Relaxed structures: Li3CuF6

In Li3CuF6, every F atom was replaced by Cl or Br. Each began in the structure of Li3CuF6, and the atoms and the lattice relaxed within its symmetry.

Li3CuF6 (R3), spin-polarized, relaxed in HSE06 (VASP):
{"group": "R3", "cell": {"a": 4.968, "c": 13.598}, "sites": [["Cu", "3a", 0, 0, 0.3081], ["F", "9b", 0.0004, 0.3597, 0.5675], ["F", "9b", 0.0051, 0.7028, 0.3942], ["Li", "3a", 0, 0, 0.5114], ["Li", "3a", 0, 0, 0.7954], ["Li", "3a", 0, 0, 0.9998]]}

Li3CuCl6 (R3), spin-polarized, relaxed in PBEsol (VASP):
{"group": "R3", "cell": {"a": 6.163, "c": 16.765}, "sites": [["Cl", "9b", 0.0306, 0.3378, 0.9014], ["Cl", "9b", 0.0309, 0.6677, 0.064], ["Cu", "3a", 0, 0, 0.3115], ["Li", "3a", 0, 0, 0.5022], ["Li", "3a", 0, 0, 0.798], ["Li", "3a", 0, 0, 0.9921]]}

Li3CuCl6 (R3), spin-polarized, relaxed in r2SCAN (VASP):
{"group": "R3", "cell": {"a": 6.19, "c": 16.956}, "sites": [["Cl", "9b", 0.0286, 0.3389, 0.9017], ["Cl", "9b", 0.0299, 0.6672, 0.0634], ["Cu", "3a", 0, 0, 0.3117], ["Li", "3a", 0, 0, 0.5026], ["Li", "3a", 0, 0, 0.7986], ["Li", "3a", 0, 0, 0.9917]]}

Li3CuBr6 (R3), spin-polarized, relaxed in PBEsol (VASP):
{"group": "R3", "cell": {"a": 6.574, "c": 17.802}, "sites": [["Br", "9b", 0.0018, 0.6954, 0.6019], ["Br", "9b", 0.0039, 0.3632, 0.4323], ["Cu", "3a", 0, 0, 0.688], ["Li", "3a", 0, 0, 0.0091], ["Li", "3a", 0, 0, 0.2005], ["Li", "3a", 0, 0, 0.5]]}

Li3CuBr6 (R3), spin-polarized, relaxed in r2SCAN (VASP):
{"group": "R3", "cell": {"a": 6.621, "c": 18.124}, "sites": [["Br", "9b", 0.0015, 0.6952, 0.6025], ["Br", "9b", 0.0052, 0.3614, 0.4315], ["Cu", "3a", 0, 0, 0.6878], ["Li", "3a", 0, 0, 0.0094], ["Li", "3a", 0, 0, 0.2011], ["Li", "3a", 0, 0, 0.5]]}
